Trigonal SrTl2Se2O8 from first principles

The starting structure is a calculated one from the Materials Cloud three-dimensional crystals database, as copied in the data set Massive Atomic Diversity.

Method
HSE06: hybrid DFT (our DFT code), gave the structure
r2SCAN: meta-GGA DFT (our DFT code), relaxed for itself
HISS+SOC: hybrid DFT (our DFT code), relaxed for itself

Computing times, on virtual CPUs of a shared Intel Xeon server
Method | k-points | One run
HSE06 (our DFT code) | 6×6×6 | 90 s on 8 CPUs
HSE06 (VASP) | 3×3×3 | not given
r2SCAN (our DFT code) | 6×6×6 | 79 s on 1 CPU
LAK (VASP) | 6×6×6 | not given
HISS+SOC (our DFT code) | 3×3×3 | 2.9 min on 4 CPUs
HSE06+BSE (VASP) | 5×5×5 | not given
One run is the wall time to compute the 13-atom cell from scratch, at fixed geometry with those k-points, plus any analysis of its bands, orbitals and charges, which differs between methods. Semilocal runs correct the energies, forces and stresses of HSE06 (VASP) and HISS+SOC (our DFT code) for a coarse k-mesh, and a single run's time leaves them out. The time of a method with +BSE in its name includes its semilocal bands and screening, but not the run whose gap it borrows.

A machine-learned potential finds that this structure, once disturbed, distorts and gains at least 9 meV per atom. HISS is a doubly range-separated hybrid on PBE, with exact exchange only at middle range.

Structure
{"space_group": "R-3m (No. 166, hexagonal axes)", "abc_angstrom": [5.83, 5.83, 22.702], "angles": [90, 90, 120], "sites": [["O", "6c", 0, 0, 0.3208], ["O", "18h", 0.1797, 0.3594, 0.0831], ["Se", "6c", 0, 0, 0.3927], ["Sr", "3a", 0, 0, 0], ["Tl", "6c", 0, 0, 0.2054]]}

Sr has 6 O at 2.62 Å; Se has 4 O at 1.63 to 1.64 Å.

Properties
Band gap (eV): HSE06 gives 5.52, r2SCAN gives 4.24, HISS+SOC gives 5.80
Formation energy (eV/atom): HSE06 gives −1.242, r2SCAN gives −1.349
Volume per atom (Å³): HSE06 gives 17.13, r2SCAN gives 16.35, HISS+SOC gives 16.71
Bulk modulus (GPa): HISS+SOC gives 23
Harmonic-mean electron mass (m_e): HSE06 gives 1.130, r2SCAN gives 0.645, HISS+SOC gives 1.177
Harmonic-mean hole mass (m_e): HSE06 gives 2.09

In HSE06 the gap is indirect. Excitons were added by the Bethe-Salpeter equation (HSE06+BSE, in VASP), on PBEsol bands moved rigidly to the gap of HSE06. In tests, such excitons' binding energies lay up to 35% above those of published calculations. The ions are held still. In a polar crystal their screening weakens the real binding, at times severalfold if it is well under 1 eV. The equation's k-mesh and limited bands can put its refractive index 5% off, or 10% near the absorption edge. HSE06's gap is often 1 to 3 eV too narrow in a wide-gap crystal, and about 1 eV in a thin film, which puts the excitons too low by as much, and an index up to 15% too high. In HSE06+BSE, the lowest direct exciton's binding energy is 1.37 eV, the lowest bright exciton's energy is 5.03 eV and the mean refractive index at 589 nm is 2.02. The binding energy counts from the smallest direct gap, and that exciton is dark or weak.

Stability
At 0 K, PBEsol in our DFT code finds it unstable, with imaginary vibration at the zone centre (down to 63i cm⁻¹).